Relaxed structures: CoNiSi

In CoNiSi, one Co atom in 8 was replaced by Mg or Mo. All runs used one cell of 24 atoms, in which the atoms and the lattice relaxed.

Mg substituting for Co in CoNiSi (Pnma), 1 in 8, relaxed in r2SCAN:
24
Lattice="-5.008 3.6818 -0.0284 5.008 3.6818 0.0284 -0.0405 3.6818 -7.0127" pbc="T T T"
Ni -1.698 8.284 -6.652
Ni 3.331 8.284 -6.521
Si 1.036 8.284 -6.259
Si 1.051 4.602 -6.164
Co -0.227 6.438 -5.558
Co -0.227 10.131 -5.558
Co -2.736 6.434 -4.95
Co 2.272 6.452 -4.921
Si -1.463 8.284 -4.466
Si -1.46 4.602 -4.285
Ni 0.737 8.284 -4.006
Ni 0.836 4.602 -3.913
Ni -0.93 2.737 -3.081
Ni -0.93 6.468 -3.081
Si 1.29 2.652 -2.728
Si 1.29 6.552 -2.728
Co -2.333 4.602 -2.106
Mg 2.718 4.602 -1.917
Co 0.196 4.602 -1.505
Co 0.223 0.92 -1.375
Si -0.935 2.8 -0.742
Si -0.935 6.404 -0.742
Ni -3.302 2.784 -0.462
Ni 1.706 2.738 -0.433

Mg substituting for Co in CoNiSi (Pnma), 1 in 8, relaxed in PBEsol:
24
Lattice="-4.9874 3.6832 -0.0288 4.9874 3.6832 0.0288 -0.0409 3.6832 -7.0148" pbc="T T T"
Ni -1.693 8.287 -6.653
Ni 3.326 8.287 -6.518
Si 1.026 8.287 -6.267
Si 1.03 4.604 -6.174
Co -0.226 6.445 -5.548
Co -0.226 10.13 -5.548
Co -2.725 6.437 -4.962
Co 2.263 6.454 -4.933
Si -1.466 8.287 -4.462
Si -1.468 4.604 -4.28
Ni 0.738 8.287 -4.009
Ni 0.834 4.604 -3.917
Ni -0.933 2.739 -3.08
Ni -0.933 6.469 -3.08
Si 1.298 2.654 -2.739
Si 1.298 6.554 -2.739
Co -2.321 4.604 -2.093
Mg 2.708 4.604 -1.906
Co 0.193 4.604 -1.514
Co 0.223 0.921 -1.39
Si -0.921 2.801 -0.734
Si -0.921 6.407 -0.734
Ni -3.291 2.788 -0.463
Ni 1.696 2.737 -0.434

Mo substituting for Co in CoNiSi (Pnma), 1 in 8, relaxed in r2SCAN:
24
Lattice="-5.0813 3.6687 -0.0032 5.0813 3.6687 0.0032 -0.0047 3.6687 -6.9764" pbc="T T T"
Ni -1.702 8.255 -6.57
Ni 3.383 8.255 -6.521
Si 1.1 4.586 -6.159
Si 1.096 8.255 -6.201
Co -0.195 6.426 -5.555
Co -0.195 10.084 -5.555
Co 2.355 6.376 -4.882
Co -2.726 6.464 -4.885
Si -1.351 8.255 -4.376
Si -1.521 4.586 -4.267
Ni 0.87 8.255 -3.96
Ni 0.762 4.586 -3.943
Ni -0.837 2.789 -3.075
Ni -0.837 6.382 -3.075
Si 1.358 2.687 -2.693
Si 1.358 6.485 -2.693
Co -2.352 4.586 -2.053
Mo 2.727 4.586 -2.073
Co 0.227 0.917 -1.409
Co 0.189 4.586 -1.418
Si -1.05 2.773 -0.777
Si -1.05 6.399 -0.777
Ni 1.707 2.744 -0.399
Ni -3.374 2.759 -0.402

Mo substituting for Co in CoNiSi (Pnma), 1 in 8, relaxed in PBEsol:
24
Lattice="-5.0382 3.6758 -0.002 5.0382 3.6758 0.002 -0.0031 3.6758 -6.9851" pbc="T T T"
Ni -1.681 8.27 -6.576
Ni 3.372 8.27 -6.522
Si 1.072 4.595 -6.176
Si 1.072 8.27 -6.225
Co -0.189 6.439 -5.539
Co -0.189 10.102 -5.539
Co 2.335 6.396 -4.913
Co -2.703 6.469 -4.915
Si -1.364 8.27 -4.372
Si -1.517 4.595 -4.258
Ni 0.868 8.27 -3.975
Ni 0.774 4.595 -3.945
Ni -0.841 2.789 -3.071
Ni -0.841 6.4 -3.071
Si 1.368 2.688 -2.713
Si 1.368 6.501 -2.713
Co -2.333 4.595 -2.043
Mo 2.706 4.595 -2.044
Co 0.22 0.919 -1.43
Co 0.186 4.595 -1.44
Si -1.024 2.78 -0.763
Si -1.024 6.41 -0.763
Ni 1.683 2.748 -0.405
Ni -3.356 2.766 -0.407
